Relaxed structures: MgFeB4

In MgFeB4, one Mg atom in 4 was replaced by Li, Mn or In. All runs used one cell of 24 atoms, in which the atoms and the lattice relaxed.

Li substituting for Mg in MgFeB4 (P6/mmm), 1 in 4, spin-polarized, relaxed in PBE (GPAW):
{"group": "P6/mmm", "cell": {"a": 5.974, "c": 6.625}, "sites": [["B", "4h", "1/3", "2/3", 0.271], ["B", "12o", 0.1663, 0.3327, 0.2716], ["Fe", "1b", 0, 0, 0.5], ["Fe", "3g", 0, 0.5, 0.5], ["Li", "1a", 0, 0, 0], ["Mg", "3f", 0, 0.5, 0]]}

Mn substituting for Mg in MgFeB4 (P6/mmm), 1 in 4, spin-polarized, relaxed in PBE (GPAW):
{"group": "P6/mmm", "cell": {"a": 5.987, "c": 6.46}, "sites": [["B", "4h", "1/3", "2/3", 0.2663], ["B", "12o", 0.1653, 0.3307, 0.2638], ["Fe", "1b", 0, 0, 0.5], ["Fe", "3g", 0, 0.5, 0.5], ["Mg", "3f", 0, 0.5, 0], ["Mn", "1a", 0, 0, 0]]}

In substituting for Mg in MgFeB4 (P6/mmm), 1 in 4, spin-polarized, relaxed in PBE (GPAW):
{"group": "P6/mmm", "cell": {"a": 6.033, "c": 6.779}, "sites": [["B", "4h", "1/3", "2/3", 0.2647], ["B", "12o", 0.1675, 0.3349, 0.2777], ["Fe", "1b", 0, 0, 0.5], ["Fe", "3g", 0, 0.5, 0.5], ["In", "1a", 0, 0, 0], ["Mg", "3f", 0, 0.5, 0]]}
